Relaxed structures: AlBN2

Hydrostatic pressure was applied to AlBN2. The atoms and the lattice relaxed at each pressure.

AlBN2 (P-62m), unstable to distortion according to a learned potential, relaxed in LDA (CP2K):
{"group": "P-62m", "cell": {"a": 4.841, "c": 6.291}, "sites": [["Al", "1b", 0, 0, 0.5], ["Al", "2c", "1/3", "2/3", 0], ["B", "1a", 0, 0, 0], ["B", "2d", "1/3", "2/3", 0.5], ["N", "3f", 0, 0.708, 0], ["N", "3g", 0, 0.3821, 0.5]]}

AlBN2 (P-62m), at 1 GPa, relaxed in rev-vdW-DF2 (VASP):
{"group": "P-62m", "cell": {"a": 4.89, "c": 6.265}, "sites": [["Al", "1b", 0, 0, 0.5], ["Al", "2c", "1/3", "2/3", 0], ["B", "1a", 0, 0, 0], ["B", "2d", "1/3", "2/3", 0.5], ["N", "3f", 0, 0.7094, 0], ["N", "3g", 0, 0.3829, 0.5]]}

AlBN2 (P-62m), at 1 GPa, relaxed in LDA (CP2K):
{"group": "P-62m", "cell": {"a": 4.836, "c": 6.136}, "sites": [["Al", "1b", 0, 0, 0.5], ["Al", "2c", "1/3", "2/3", 0], ["B", "1a", 0, 0, 0], ["B", "2d", "1/3", "2/3", 0.5], ["N", "3f", 0, 0.7082, 0], ["N", "3g", 0, 0.3824, 0.5]]}

AlBN2 (P-62m), at 2 GPa, relaxed in rev-vdW-DF2 (VASP):
{"group": "P-62m", "cell": {"a": 4.885, "c": 6.134}, "sites": [["Al", "1b", 0, 0, 0.5], ["Al", "2c", "1/3", "2/3", 0], ["B", "1a", 0, 0, 0], ["B", "2d", "1/3", "2/3", 0.5], ["N", "3f", 0, 0.7095, 0], ["N", "3g", 0, 0.3831, 0.5]]}

AlBN2 (P-62m), at 2 GPa, relaxed in LDA (CP2K):
{"group": "P-62m", "cell": {"a": 4.832, "c": 6.015}, "sites": [["Al", "1b", 0, 0, 0.5], ["Al", "2c", "1/3", "2/3", 0], ["B", "1a", 0, 0, 0], ["B", "2d", "1/3", "2/3", 0.5], ["N", "3f", 0, 0.7083, 0], ["N", "3g", 0, 0.3826, 0.5]]}

AlBN2 (P-62m), at 4 GPa, relaxed in rev-vdW-DF2 (VASP):
{"group": "P-62m", "cell": {"a": 4.876, "c": 5.932}, "sites": [["Al", "1b", 0, 0, 0.5], ["Al", "2c", "1/3", "2/3", 0], ["B", "1a", 0, 0, 0], ["B", "2d", "1/3", "2/3", 0.5], ["N", "3f", 0, 0.7097, 0], ["N", "3g", 0, 0.3835, 0.5]]}

AlBN2 (P-62m), at 4 GPa, relaxed in LDA (CP2K):
{"group": "P-62m", "cell": {"a": 4.823, "c": 5.827}, "sites": [["Al", "1b", 0, 0, 0.5], ["Al", "2c", "1/3", "2/3", 0], ["B", "1a", 0, 0, 0], ["B", "2d", "1/3", "2/3", 0.5], ["N", "3f", 0, 0.7085, 0], ["N", "3g", 0, 0.383, 0.5]]}
